La2PdCu (Fm-3m)

La2PdCu was built from La2AgCu (Fm-3m) by replacing Ag by Pd.

Method
The geometry is from r2SCAN (our DFT code, 500 eV cutoff) under symmetry constraints. Values from the hybrid HSE06 (our DFT code) and PBEsol (our DFT code) follow a separate relaxation.

Computing times, on virtual CPUs of a shared AMD EPYC server
Method | k-points | One run
r2SCAN (our DFT code) | 8×8×8 | 26 s on 1 CPU
r2SCAN (VASP) | 8×8×8 | not given
PBEsol (our DFT code) | 8×8×8 | 11 s on 1 CPU
r2SCAN+SOC (our DFT code) | 8×8×8 | 35 s on 1 CPU
HSE06 (our DFT code) | 7×7×7 | 29 s on 4 CPUs
One run is the wall time to compute the 4-atom cell from scratch, at fixed geometry with those k-points, plus any analysis of its bands, orbitals and charges, which differs between methods.

A machine-learned potential finds that this structure, once disturbed, distorts and gains at least 64 meV per atom. HSE06 tends to make a metal's bands too wide and its moments too large, so a GGA is often nearer to measurement. The density of states is a broadened average over interpolated bands, and can be 20% or more from the value at the Fermi level itself.

Structure
data_La2PdCu
_symmetry_space_group_name_H-M 'Fm-3m'
_symmetry_Int_Tables_number 225
_cell_length_a 7.324
_cell_length_b 7.324
_cell_length_c 7.324
_cell_angle_alpha 90
_cell_angle_beta 90
_cell_angle_gamma 90
loop_
_atom_site_label
_atom_site_fract_x
_atom_site_fract_y
_atom_site_fract_z
Cu1 0 0 0
Pd1 0 0 0.5
La1 0.25 0.25 0.25

Properties
Property | Method and value
Formation energy (eV/atom) | r2SCAN gives −0.435, HSE06 gives −0.515, PBEsol gives −0.377
Volume per atom (Å³) | r2SCAN gives 24.56, HSE06 gives 24.96, PBEsol gives 23.43
Bulk modulus (GPa) | HSE06 gives 61, PBEsol gives 69
Density of states at E_F (states/eV per atom) | r2SCAN gives 0.86, HSE06 gives 0.72, PBEsol gives 1.00
Shear modulus (GPa) | HSE06 gives 19
Debye temperature from elasticity (K) | HSE06 gives 182

It has no band gap in r2SCAN. It has none in HSE06 either. WC in the program GPAW has no result, as it didn't converge within the allowed steps.

Stability
At 0 K, PBEsol finds no imaginary vibration at the zone centre, though the machine-learned potential MACE-MPA-0 finds it unstable, with imaginary vibration in a supercell of 32 atoms (down to 33i cm⁻¹).